Relaxed structures from a DFT study of As on Si's site in ZrSiO4 (I41/amd)

They can include metastable forms and reference structures, such as a clean host or a free molecule. Learned potentials proposed many of the starting structures, and made any amorphous part.

A periodic cell (AsO168Si41Zr42, atomic moments summing to 0.8 μB), relaxed in r2SCAN:
252
Lattice="-13.2452 0 5.988 -6.6226 -13.2452 0 3.3113 3.3113 14.9701" pbc="T T T"
O -4.533 -8.285 0.322
Si -3.304 -4.964 0.748
O -6.63 -10.424 1.132
O -3.309 -6.184 1.821
O -3.295 -3.74 1.818
O -9.879 -12.789 1.856
As -6.802 -11.767 2.244
Si -6.617 -4.971 2.245
Zr -3.296 -1.645 2.245
O -1.195 -1.606 2.634
O -7.841 -8.301 2.69
O -5.408 -8.29 2.668
O -5.389 -1.648 2.671
O -12.041 -11.584 3.321
O -7.837 -4.964 3.315
O -5.395 -4.961 3.314
O -5.46 -11.593 3.356
O -7.925 -11.241 3.56
Zr -9.927 -4.967 3.737
Zr -3.307 -4.962 3.742
Si -6.613 -1.652 3.74
Zr -9.98 -11.57 3.8
Si -6.615 -8.277 3.758
O -9.906 -2.878 4.147
O -9.998 -9.48 4.186
O -9.928 -7.05 4.174
O -3.314 -7.057 4.165
O -3.289 -2.864 4.162
O -3.297 -0.426 4.179
O -13.247 -9.503 4.816
O -13.245 -7.068 4.814
O -6.624 -7.037 4.81
O -6.614 -2.871 4.812
O -6.617 -0.432 4.812
O -0.026 -0.407 4.803
O -6.56 -9.452 4.879
Zr -13.263 -11.592 5.244
Zr -13.239 -4.991 5.234
Zr -6.619 -4.958 5.239
Si -9.915 -1.665 5.225
Si -3.304 -1.651 5.245
Zr -6.647 -11.548 5.304
Si -9.944 -8.263 5.254
O -17.738 -11.525 5.598
O -15.328 -11.594 5.67
O -11.181 -11.589 5.69
O -8.742 -11.607 5.747
O -11.149 -4.967 5.662
O -8.709 -4.961 5.664
O -4.526 -4.957 5.661
O -2.088 -4.961 5.661
O -15.34 -8.282 6.314
O -11.159 -8.258 6.33
O -8.717 -8.282 6.319
O -4.521 -8.26 6.324
O -11.132 -1.721 6.292
O -4.529 -1.656 6.311
O -8.701 -1.649 6.304
O -2.092 -1.649 6.324
Si -16.566 -11.581 6.722
Zr -13.248 -8.286 6.742
Zr -6.618 -8.259 6.747
Si -9.929 -4.966 6.736
Si -3.307 -4.963 6.735
Zr -13.221 -1.705 6.68
Zr -6.617 -1.654 6.738
Si -9.974 -11.593 6.781
O -19.521 -12.891 6.918
O -13.254 -10.371 7.17
O -6.631 -10.361 7.19
O -13.245 -6.201 7.164
O -6.619 -6.176 7.162
O -13.235 -3.77 7.154
O -6.619 -3.74 7.164
O -6.628 0.434 7.169
O -0.005 0.438 7.178
O -16.575 -10.374 7.81
O -9.973 -10.367 7.841
O -9.93 -6.184 7.811
O -3.304 -6.183 7.805
O -9.923 -3.75 7.812
O -3.31 -3.746 7.81
O -9.965 0.437 7.789
O -3.359 0.432 7.847
Si -13.259 -11.592 8.241
Zr -16.56 -8.278 8.233
Zr -9.937 -8.274 8.246
Zr -3.309 -8.278 8.224
Si -13.239 -4.981 8.234
Si -6.618 -4.959 8.237
Zr -9.933 -1.659 8.223
Zr -3.313 -1.658 8.244
Si -0.013 1.655 8.251
O -14.47 -8.281 8.663
O -12.029 -8.278 8.666
O -7.844 -8.27 8.665
O -5.403 -8.27 8.662
O -12.012 -1.661 8.655
O -7.844 -1.655 8.659
O -5.404 -1.661 8.662
O -1.22 -1.656 8.66
O -14.485 -11.594 9.305
O -12.046 -11.589 9.322
O -14.46 -4.967 9.304
O -12.021 -4.97 9.307
O -7.836 -4.966 9.309
O -5.398 -4.965 9.308
O -1.234 1.652 9.317
O 1.213 1.654 9.309
Zr -16.576 -11.592 9.721
Si -13.249 -8.277 9.735
Si -6.622 -8.276 9.735
Zr -9.927 -4.963 9.731
Zr -3.306 -4.969 9.728
Si -6.625 -1.658 9.732
Si 0.001 -1.657 9.729
Si -13.237 -1.633 9.72
Zr -3.327 1.655 9.753
O -3.309 -7.062 10.139
O -9.936 -0.433 10.145
O -16.567 -9.499 10.156
O -9.93 -9.496 10.169
O -9.929 -7.055 10.161
O -9.93 -2.874 10.153
O -3.309 -2.879 10.158
O -3.312 -0.44 10.169
O -13.247 -9.496 10.807
O -6.623 -9.499 10.803
O -13.245 -7.055 10.804
O -6.622 -7.059 10.81
O -13.254 -2.857 10.791
O -6.624 -2.877 10.805
O -6.625 -0.439 10.805
O -0.002 -0.439 10.804
Si -16.557 -8.276 11.227
Si -9.927 -8.274 11.235
Si -3.314 -8.286 11.202
Zr -13.241 -4.959 11.224
Zr -6.617 -4.97 11.232
Si -9.935 -1.652 11.221
Si -3.309 -1.662 11.235
Zr -6.632 1.654 11.23
Zr -0.004 1.652 11.227
O -17.782 -11.587 11.648
O -15.342 -11.593 11.645
O 2.089 1.609 11.619
O -11.15 -4.963 11.65
O -8.708 -4.969 11.654
O -4.525 -4.972 11.653
O -2.088 -4.97 11.651
O -4.534 1.654 11.662
O -2.094 1.653 11.66
O -15.332 -8.28 12.294
O -11.147 -8.273 12.306
O -8.707 -8.275 12.309
O -4.53 -8.279 12.277
O -8.717 -1.654 12.296
O -4.53 -1.664 12.305
O -2.089 -1.664 12.306
O -11.158 -1.649 12.29
Zr -13.24 -8.275 12.723
Zr -6.614 -8.283 12.73
Si -9.93 -4.968 12.722
Si -3.306 -4.97 12.727
Zr -6.622 -1.66 12.723
Zr 0.003 -1.657 12.724
Zr -13.249 -1.648 12.72
Si -9.938 1.655 12.716
Si -3.312 1.653 12.732
O -13.241 -10.371 13.147
O -6.615 -10.374 13.14
O -13.241 -6.181 13.145
O -13.242 -3.741 13.142
O -6.621 0.433 13.147
O -6.612 -6.194 13.16
O -6.616 -3.754 13.15
O 0.001 0.434 13.152
O -16.559 -10.372 13.788
O -9.929 -10.371 13.802
O -9.927 -6.187 13.796
O -3.304 -6.19 13.797
O -3.309 -3.753 13.803
O -9.932 -3.747 13.792
O -9.937 0.434 13.79
O -3.307 0.433 13.803
Zr -9.925 -8.278 14.225
Zr -3.273 -8.301 14.154
Si -13.242 -4.961 14.217
Si -6.616 -4.97 14.227
Zr -9.934 -1.661 14.215
Zr -3.308 -1.663 14.225
Si -6.616 1.654 14.217
Si 0.008 1.658 14.218
O -14.461 -8.278 14.638
O -12.019 -8.279 14.643
O -12.026 -1.657 14.642
O -7.84 -1.666 14.641
O -5.4 -1.662 14.644
O -1.215 -1.652 14.649
O -7.823 -8.291 14.659
O -5.374 -8.307 14.656
O -14.461 -4.962 15.289
O -12.022 -4.963 15.289
O -7.839 -4.965 15.295
O -5.398 -4.97 15.303
O -7.838 1.652 15.284
O -5.396 1.652 15.29
O -1.205 1.673 15.299
O 1.234 1.666 15.282
Si -13.242 -8.28 15.711
Si -6.598 -8.274 15.729
Zr -9.931 -4.968 15.714
Zr -3.314 -4.983 15.727
Si -6.621 -1.663 15.715
Zr -9.933 1.643 15.7
Zr -3.303 1.653 15.719
O -16.558 -9.51 16.128
O -9.929 -9.498 16.143
O -9.933 -7.06 16.14
O -9.932 -2.883 16.136
O -3.309 -2.885 16.148
O -9.93 -0.45 16.13
O -3.304 -0.441 16.142
O -13.242 -9.501 16.78
O -13.241 -7.059 16.781
O -6.625 -7.049 16.793
O -13.242 -2.877 16.79
O -6.616 -2.881 16.791
O -6.62 -0.441 16.782
Si -9.94 -8.278 17.212
Zr -13.242 -4.966 17.211
Zr -6.624 -4.971 17.226
Si -9.93 -1.665 17.209
Zr -6.616 1.651 17.203
O -11.152 -4.971 17.636
O -8.717 -4.966 17.636
O -8.709 1.617 17.61
O -4.519 1.658 17.634
O -15.332 -8.282 18.253
O -11.16 -8.28 18.282
O -11.15 -1.667 18.282
O -8.709 -1.667 18.281
Zr -13.237 -8.273 18.698
Si -9.934 -4.976 18.71
Si -9.935 1.614 18.67
O -13.228 -6.178 19.122
O -13.246 -3.744 19.139
O -6.626 2.873 19.13
O -9.948 2.848 19.703
O -9.929 0.406 19.761
Si -13.246 -4.968 20.207
O -12.019 -1.658 20.632

A periodic cell (AsO64Si15Zr16, charge +1), relaxed in HSE06:
96
Lattice="6.6226 -6.6226 5.988 6.6226 6.6226 5.988 -6.6226 -6.6226 5.988" pbc="T T T"
O -1.211 -1.646 2.663
O 1.212 -1.644 2.662
Si 0.001 -1.65 3.747
Zr 3.373 1.655 3.746
O 3.313 -2.87 4.162
O 3.319 -0.433 4.165
O 0.001 -2.868 4.819
O -0.001 -0.425 4.818
Zr 0.001 -4.968 5.242
Si 3.314 -1.653 5.239
O -4.542 -4.968 5.662
O -2.099 -4.967 5.66
O 2.1 -4.968 5.66
O 4.543 -4.967 5.663
O 2.105 1.655 5.663
O 4.538 1.655 5.664
O 2.098 -1.653 6.317
O 4.533 -1.649 6.315
Si -3.317 -4.967 6.733
Si 3.317 -4.968 6.733
Zr 0.001 -1.669 6.733
Zr 6.623 -1.595 6.733
Si 3.317 1.655 6.742
Zr 6.622 4.905 6.732
O 6.621 -6.201 7.119
O 6.625 -3.734 7.12
O 0 -6.183 7.152
O 0 -3.752 7.152
O 6.623 0.447 7.16
O 6.624 2.863 7.161
O -3.321 -6.179 7.816
O 3.323 -6.179 7.817
O -3.323 -3.756 7.817
O 3.322 -3.755 7.816
O 3.319 0.44 7.818
O 3.319 2.87 7.818
Zr -3.31 -8.278 8.236
Zr 3.31 -8.279 8.233
Si 0 -4.967 8.221
As 6.623 -4.967 8.234
Zr 3.311 -1.656 8.234
Si 6.623 1.655 8.246
O -1.215 -8.272 8.65
O 1.216 -8.272 8.651
O -1.214 -1.664 8.65
O 1.215 -1.664 8.65
O 5.411 -1.667 8.651
O 7.835 -1.666 8.651
O -1.207 -4.967 9.306
O 1.208 -4.967 9.307
O 5.389 -4.967 9.348
O 7.857 -4.97 9.348
O 5.409 1.655 9.316
O 7.837 1.655 9.316
Si 0 -8.274 9.725
Zr 3.249 -4.967 9.733
Si 0 -1.662 9.726
Si 6.623 -1.662 9.734
Zr 3.323 1.655 9.735
Zr 9.923 1.655 9.737
O 3.309 -9.492 10.15
O 3.305 -7.057 10.153
O 3.305 -2.878 10.153
O 9.941 -2.878 10.153
O 3.309 -0.442 10.15
O 9.938 -0.442 10.151
O 0 -9.486 10.805
O 0 -7.053 10.804
O 0.001 -2.883 10.804
O 6.623 -2.887 10.805
O 0.001 -0.448 10.804
O 6.622 -0.445 10.808
Zr 0 -11.59 11.153
Si 3.309 -8.276 11.228
Zr 0 -4.968 11.228
Si 3.309 -1.658 11.227
Si 9.937 -1.658 11.228
Zr 6.624 -4.967 11.302
O 2.086 -4.968 11.652
O 4.519 -4.968 11.651
O 2.09 -8.271 12.303
O 4.525 -8.276 12.306
O 2.09 -1.663 12.303
O 4.525 -1.659 12.305
O 8.72 -1.659 12.305
O 11.156 -1.663 12.303
Si 3.306 -4.968 12.73
Zr 6.624 -1.644 12.722
O 6.623 -6.182 13.15
O 6.623 -3.753 13.149
O 3.305 -6.182 13.806
O 3.304 -3.753 13.806
Zr 3.312 -8.279 14.223
Si 6.623 -4.967 14.221
O 5.409 -4.967 15.293
O 7.837 -4.967 15.294

A periodic cell (AsO64Si15Zr16, net moment 1 μB), relaxed in HSE06:
96
Lattice="6.6226 -6.6226 5.988 6.6226 6.6226 5.988 -6.6226 -6.6226 5.988" pbc="T T T"
O -1.19 -1.606 2.625
O 1.232 -1.669 2.669
Si 0.006 -1.639 3.728
Zr 3.294 1.648 3.733
O 3.329 -2.879 4.176
O 3.318 -0.444 4.152
O -0.011 -2.855 4.808
O -0.029 -0.415 4.797
Zr 0.008 -4.964 5.238
Si 3.317 -1.654 5.238
O -4.481 -4.899 5.598
O -2.073 -4.968 5.667
O 2.114 -4.982 5.669
O 4.555 -5.002 5.675
O 4.521 1.644 5.653
O 2.09 1.654 5.661
O 4.529 -1.654 6.322
O 2.09 -1.64 6.298
Si -3.31 -4.963 6.721
Si 3.333 -4.965 6.746
Zr -0.007 -1.655 6.721
Zr 6.618 -1.685 6.745
Si 3.308 1.654 6.733
Zr 6.646 4.917 6.682
O 6.96 -6.265 6.924
O 0.001 -3.753 7.144
O 6.606 -3.817 7.118
O 0.006 -6.181 7.152
O 6.617 0.412 7.17
O 6.623 2.84 7.151
O -3.338 -6.187 7.792
O 3.369 -6.161 7.849
O -3.329 -3.762 7.816
O 3.302 -3.739 7.805
O 3.316 0.442 7.813
O 3.324 2.876 7.803
Zr -3.31 -8.288 8.227
Zr 3.325 -8.269 8.231
As 6.459 -5.14 8.235
Si -0.015 -4.965 8.226
Zr 3.305 -1.658 8.233
Si 6.629 1.634 8.238
O -1.228 -1.708 8.625
O 1.211 -1.685 8.621
O 7.831 -1.684 8.647
O -1.21 -8.278 8.652
O 1.225 -8.269 8.661
O 5.406 -1.683 8.672
O -1.239 -4.98 9.293
O 1.193 -4.971 9.31
O 7.785 -4.978 9.348
O 5.412 1.657 9.311
O 7.84 1.654 9.319
O 5.328 -4.637 9.538
Si 0.003 -8.285 9.732
Si -0.007 -1.698 9.69
Si 6.63 -1.66 9.741
Zr 9.938 1.644 9.746
Zr 3.329 1.665 9.724
Zr 3.268 -4.947 9.78
O 3.345 -9.474 10.128
O 3.269 -2.858 10.147
O 9.936 -0.454 10.146
O 3.311 -7.05 10.161
O 9.922 -2.883 10.158
O 3.312 -0.432 10.156
O -0.016 -0.473 10.73
O 0.003 -9.504 10.803
O -0.006 -7.074 10.813
O -0.001 -2.904 10.784
O 6.629 -0.422 10.794
O 6.689 -2.829 10.867
Zr 0.044 -11.62 11.168
Si 3.31 -8.275 11.224
Zr -0.025 -4.995 11.222
Si 3.318 -1.653 11.226
Si 9.941 -1.661 11.228
Zr 6.596 -4.928 11.286
O 2.068 -4.971 11.667
O 4.5 -4.985 11.721
O 2.087 -8.296 12.294
O 4.518 -8.277 12.304
O 2.112 -1.707 12.302
O 4.54 -1.656 12.296
O 11.167 -1.658 12.291
O 8.74 -1.627 12.323
Zr 6.635 -1.639 12.728
Si 3.274 -4.978 12.761
O 6.617 -6.19 13.149
O 6.625 -3.746 13.164
O 3.262 -6.198 13.826
O 3.286 -3.761 13.832
Zr 3.306 -8.289 14.219
Si 6.618 -4.976 14.219
O 5.403 -4.977 15.289
O 7.846 -4.971 15.277

A periodic cell (AsO64Si15Zr16, charge -1), relaxed in HSE06:
96
Lattice="6.6226 -6.6226 5.988 6.6226 6.6226 5.988 -6.6226 -6.6226 5.988" pbc="T T T"
O 0.484 0.319 0.811
O -1.183 -1.627 2.605
O 1.245 -1.655 2.672
Si 0.007 -1.63 3.716
Zr 3.233 1.642 3.721
O 3.322 -0.447 4.146
O 3.336 -2.881 4.182
O -0.006 -2.851 4.795
O -0.054 -0.418 4.797
Zr 0.016 -4.957 5.235
Si 3.32 -1.652 5.236
O -4.445 -4.839 5.566
O 4.513 1.641 5.646
O -2.056 -4.966 5.671
O 2.121 -4.981 5.675
O 4.555 -5.026 5.672
O 2.083 1.653 5.657
O 4.527 -1.652 6.325
O 2.091 -1.635 6.289
Zr 6.666 4.96 6.647
Si -3.305 -4.961 6.714
Zr -0.011 -1.653 6.699
Zr 6.615 -1.742 6.749
Si 3.303 1.655 6.724
Si 3.343 -4.966 6.754
O 0.008 -3.756 7.139
O 6.593 -3.848 7.122
O 6.633 2.837 7.14
O 0.012 -6.18 7.156
O 6.615 0.396 7.172
O -3.335 -6.196 7.77
O -3.34 -3.768 7.817
O 3.316 -3.728 7.797
O 3.314 0.442 7.807
O 3.318 2.88 7.792
O 3.349 -6.155 7.864
Zr -3.307 -8.292 8.226
Zr 3.339 -8.256 8.23
As 6.339 -5.261 8.231
Si -0.018 -4.963 8.234
Zr 3.303 -1.657 8.232
Si 6.634 1.632 8.224
O -1.239 -1.745 8.599
O 1.204 -1.692 8.598
O 7.827 -1.694 8.643
O -1.208 -8.284 8.652
O 1.23 -8.277 8.666
O 5.4 -1.684 8.688
O -1.253 -4.981 9.287
O 1.188 -4.963 9.317
O 7.751 -4.998 9.339
O 5.416 1.662 9.302
O 7.84 1.656 9.319
Si 0.005 -8.294 9.735
O 5.295 -4.495 9.653
Si -0.019 -1.725 9.661
Si 6.634 -1.656 9.745
Zr 3.337 1.677 9.711
Zr 3.31 -4.93 9.811
Zr 9.945 1.64 9.758
O 3.362 -9.465 10.113
O 3.228 -2.835 10.137
O 9.933 -0.463 10.142
O 3.326 -7.046 10.164
O 9.914 -2.887 10.16
O 3.306 -0.416 10.165
O -0.061 -0.485 10.665
O 0.005 -9.513 10.802
O -0.009 -7.083 10.813
O 0.003 -2.91 10.772
O 6.632 -0.407 10.787
O 6.751 -2.797 10.893
Zr 0.069 -11.65 11.191
Si 3.309 -8.275 11.218
Zr -0.029 -5.004 11.223
Si 9.943 -1.664 11.228
Si 3.326 -1.647 11.223
Zr 6.57 -4.905 11.256
O 2.064 -4.97 11.674
O 4.49 -5.025 11.78
O 2.086 -8.305 12.287
O 4.51 -8.286 12.303
O 2.137 -1.749 12.308
O 4.557 -1.664 12.282
O 8.752 -1.611 12.333
O 11.171 -1.647 12.284
Zr 6.649 -1.636 12.737
Si 3.249 -4.991 12.784
O 6.613 -6.203 13.155
O 6.621 -3.746 13.166
O 3.231 -6.212 13.845
O 3.28 -3.769 13.849
Zr 3.295 -8.3 14.216
Si 6.614 -4.982 14.217
O 5.393 -4.981 15.279
O 7.85 -4.978 15.268

A periodic cell (AsO64Si15Zr16, charge +1), relaxed in DD-RSH-CAM:
96
Lattice="6.6226 -6.6226 5.988 6.6226 6.6226 5.988 -6.6226 -6.6226 5.988" pbc="T T T"
O -1.204 -1.648 2.663
O 1.204 -1.647 2.663
Si 0 -1.651 3.746
Zr 3.376 1.655 3.75
O 3.313 -2.862 4.164
O 3.319 -0.442 4.165
O 0.001 -2.859 4.821
O 0 -0.432 4.816
Zr 0 -4.967 5.239
Si 3.315 -1.653 5.24
O -4.535 -4.968 5.664
O -2.108 -4.967 5.659
O 2.109 -4.968 5.659
O 4.536 -4.967 5.664
O 2.11 1.655 5.665
O 4.531 1.655 5.665
O 2.105 -1.654 6.316
O 4.526 -1.649 6.315
Si -3.317 -4.968 6.734
Si 3.317 -4.967 6.734
Zr 0 -1.667 6.735
Zr 6.623 -1.591 6.73
Si 3.317 1.655 6.742
Zr 6.623 4.902 6.729
O 6.622 -6.196 7.118
O 6.624 -3.738 7.118
O 0 -6.175 7.151
O 0.001 -3.76 7.151
O 6.623 0.456 7.162
O 6.623 2.855 7.162
O -3.319 -6.172 7.817
O 3.32 -6.171 7.817
O -3.32 -3.763 7.817
O 3.32 -3.763 7.817
O 3.319 0.448 7.817
O 3.319 2.863 7.817
Zr -3.308 -8.281 8.234
Zr 3.309 -8.281 8.234
Si 0 -4.968 8.221
As 6.623 -4.967 8.234
Zr 3.309 -1.653 8.235
Si 6.623 1.655 8.247
O -1.207 -8.272 8.65
O 1.208 -8.272 8.65
O -1.207 -1.664 8.651
O 1.208 -1.664 8.651
O 5.419 -1.665 8.651
O 7.827 -1.664 8.651
O -1.199 -4.967 9.306
O 1.2 -4.967 9.306
O 5.394 -4.967 9.35
O 7.852 -4.969 9.35
O 5.416 1.655 9.316
O 7.83 1.655 9.316
Si 0 -8.274 9.725
Zr 3.247 -4.968 9.738
Si 0 -1.661 9.726
Si 6.623 -1.662 9.734
Zr 3.323 1.655 9.732
Zr 9.924 1.655 9.732
O 3.31 -9.485 10.151
O 3.305 -7.064 10.152
O 3.304 -2.871 10.153
O 9.942 -2.87 10.153
O 3.31 -0.45 10.152
O 9.937 -0.45 10.152
O 0 -9.48 10.803
O 0 -7.059 10.802
O 0 -2.876 10.803
O 6.623 -2.881 10.803
O 0 -0.454 10.803
O 6.623 -0.453 10.809
Zr 0 -11.59 11.141
Si 3.309 -8.276 11.228
Zr 0.001 -4.968 11.229
Si 3.309 -1.659 11.228
Si 9.937 -1.659 11.228
Zr 6.624 -4.967 11.315
O 2.092 -4.968 11.653
O 4.513 -4.968 11.653
O 2.097 -8.271 12.303
O 4.518 -8.277 12.304
O 2.097 -1.663 12.303
O 4.518 -1.659 12.304
O 8.728 -1.658 12.304
O 11.149 -1.663 12.303
Si 3.307 -4.968 12.73
Zr 6.623 -1.645 12.723
O 6.623 -6.176 13.151
O 6.623 -3.76 13.151
O 3.304 -6.175 13.805
O 3.304 -3.76 13.805
Zr 3.314 -8.277 14.222
Si 6.623 -4.967 14.222
O 5.415 -4.967 15.292
O 7.831 -4.967 15.292

A periodic cell (AsO64Si15Zr16, net moment 1 μB), relaxed in DD-RSH-CAM:
96
Lattice="6.6226 -6.6226 5.988 6.6226 6.6226 5.988 -6.6226 -6.6226 5.988" pbc="T T T"
O -1.186 -1.619 2.63
O 1.225 -1.665 2.669
Si 0.006 -1.639 3.729
Zr 3.299 1.647 3.732
O 3.328 -2.871 4.176
O 3.319 -0.448 4.155
O -0.009 -2.85 4.805
O -0.025 -0.425 4.8
Zr 0.009 -4.962 5.236
Si 3.317 -1.654 5.237
O -4.474 -4.909 5.6
O -2.08 -4.968 5.666
O 2.12 -4.98 5.67
O 4.544 -4.997 5.674
O 4.515 1.645 5.652
O 2.101 1.657 5.657
O 4.523 -1.653 6.32
O 2.102 -1.643 6.3
Si -3.307 -4.964 6.722
Si 3.331 -4.965 6.747
Zr -0.003 -1.661 6.709
Zr 6.619 -1.67 6.745
Si 3.308 1.655 6.732
Zr 6.644 4.921 6.683
O 6.936 -6.258 6.915
O 0.001 -3.763 7.146
O 6.608 -3.819 7.132
O 0.005 -6.175 7.153
O 6.617 0.423 7.169
O 6.624 2.838 7.15
O -3.333 -6.178 7.792
O 3.353 -6.157 7.846
O -3.327 -3.769 7.814
O 3.305 -3.746 7.806
O 3.314 0.448 7.809
O 3.32 2.869 7.802
Zr -3.312 -8.286 8.235
Zr 3.327 -8.268 8.232
As 6.461 -5.136 8.232
Si -0.012 -4.967 8.227
Zr 3.308 -1.659 8.23
Si 6.627 1.639 8.235
O -1.217 -1.704 8.621
O 1.203 -1.686 8.618
O 7.824 -1.681 8.65
O -1.204 -8.281 8.654
O 1.217 -8.274 8.661
O 5.415 -1.68 8.671
O -1.227 -4.978 9.296
O 1.186 -4.97 9.313
O 7.776 -4.98 9.331
O 5.419 1.657 9.309
O 7.831 1.653 9.317
O 5.336 -4.659 9.545
Si 0.003 -8.287 9.732
Si -0.006 -1.698 9.688
Si 6.629 -1.656 9.742
Zr 3.333 1.664 9.718
Zr 3.271 -4.95 9.781
Zr 9.932 1.648 9.752
O 3.339 -9.47 10.131
O 3.275 -2.853 10.15
O 9.938 -0.461 10.146
O 3.31 -7.057 10.163
O 9.924 -2.876 10.156
O 3.312 -0.44 10.154
O -0.012 -0.48 10.726
O 0.005 -9.493 10.808
O -0.006 -7.079 10.81
O 0.001 -2.894 10.783
O 6.627 -0.429 10.797
O 6.681 -2.822 10.864
Zr 0.037 -11.62 11.168
Si 3.309 -8.275 11.224
Zr -0.02 -4.993 11.228
Si 3.319 -1.652 11.225
Si 9.941 -1.662 11.227
Zr 6.598 -4.933 11.284
O 2.078 -4.969 11.668
O 4.493 -4.982 11.726
O 2.095 -8.294 12.296
O 4.51 -8.278 12.305
O 2.119 -1.699 12.301
O 4.53 -1.657 12.299
O 11.159 -1.661 12.288
O 8.747 -1.633 12.32
Zr 6.636 -1.639 12.733
Si 3.274 -4.977 12.763
O 6.617 -6.184 13.151
O 6.622 -3.759 13.159
O 3.268 -6.189 13.829
O 3.287 -3.767 13.833
Zr 3.304 -8.289 14.22
Si 6.618 -4.976 14.221
O 5.409 -4.977 15.289
O 7.836 -4.972 15.282

A periodic cell (AsO64Si15Zr16, charge -1), relaxed in DD-RSH-CAM:
96
Lattice="6.6226 -6.6226 5.988 6.6226 6.6226 5.988 -6.6226 -6.6226 5.988" pbc="T T T"
O 0.45 0.324 0.797
O -1.179 -1.637 2.608
O 1.237 -1.651 2.671
Si 0.005 -1.632 3.714
Zr 3.243 1.643 3.726
O 3.32 -0.453 4.148
O 3.333 -2.872 4.181
O -0.004 -2.845 4.794
O -0.047 -0.43 4.797
Zr 0.014 -4.957 5.235
Si 3.32 -1.653 5.236
O -4.438 -4.858 5.57
O 4.51 1.641 5.649
O -2.062 -4.967 5.672
O 2.128 -4.979 5.675
O 4.543 -5.02 5.671
O 2.096 1.656 5.656
O 4.521 -1.654 6.322
O 2.099 -1.639 6.29
Zr 6.665 4.965 6.641
Si -3.302 -4.963 6.716
Zr -0.01 -1.653 6.697
Zr 6.617 -1.732 6.742
Si 3.305 1.654 6.726
Si 3.341 -4.967 6.755
O 6.6 -3.85 7.123
O 0.007 -3.766 7.138
O 6.634 2.83 7.139
O 0.013 -6.176 7.157
O 6.616 0.408 7.172
O -3.334 -6.187 7.774
O -3.338 -3.775 7.816
O 3.32 -3.737 7.799
O 3.314 0.447 7.806
O 3.319 2.87 7.794
O 3.338 -6.152 7.862
Zr -3.311 -8.292 8.226
Zr 3.34 -8.256 8.231
As 6.358 -5.242 8.231
Si -0.014 -4.965 8.233
Zr 3.304 -1.661 8.229
Si 6.632 1.636 8.225
O -1.231 -1.742 8.596
O 1.198 -1.697 8.595
O 7.82 -1.69 8.643
O -1.203 -8.283 8.654
O 1.221 -8.276 8.664
O 5.41 -1.683 8.684
O -1.241 -4.98 9.287
O 1.181 -4.962 9.318
O 7.748 -4.992 9.339
O 5.42 1.662 9.302
O 7.831 1.656 9.32
Si 0.005 -8.291 9.733
O 5.3 -4.526 9.667
Si -0.018 -1.726 9.656
Si 6.633 -1.653 9.744
Zr 3.336 1.676 9.711
Zr 3.315 -4.931 9.817
Zr 9.945 1.641 9.759
O 3.354 -9.461 10.117
O 3.243 -2.83 10.139
O 9.932 -0.47 10.143
O 3.322 -7.054 10.165
O 9.914 -2.879 10.158
O 3.311 -0.426 10.162
O -0.056 -0.494 10.659
O 0.008 -9.501 10.803
O -0.009 -7.085 10.809
O 0.005 -2.902 10.768
O 6.631 -0.412 10.786
O 6.735 -2.789 10.889
Zr 0.067 -11.651 11.187
Si 3.309 -8.275 11.219
Zr -0.025 -4.999 11.223
Si 9.943 -1.664 11.228
Si 3.327 -1.646 11.223
Zr 6.568 -4.907 11.262
O 2.072 -4.969 11.678
O 4.481 -5.022 11.786
O 2.094 -8.304 12.288
O 4.504 -8.286 12.302
O 2.142 -1.734 12.305
O 4.548 -1.661 12.284
O 11.163 -1.651 12.282
O 8.757 -1.619 12.33
Zr 6.647 -1.638 12.737
Si 3.249 -4.99 12.789
O 6.614 -6.197 13.156
O 6.62 -3.755 13.165
O 3.233 -6.204 13.848
O 3.276 -3.774 13.851
Zr 3.298 -8.298 14.215
Si 6.613 -4.983 14.217
O 5.4 -4.981 15.278
O 7.841 -4.98 15.27
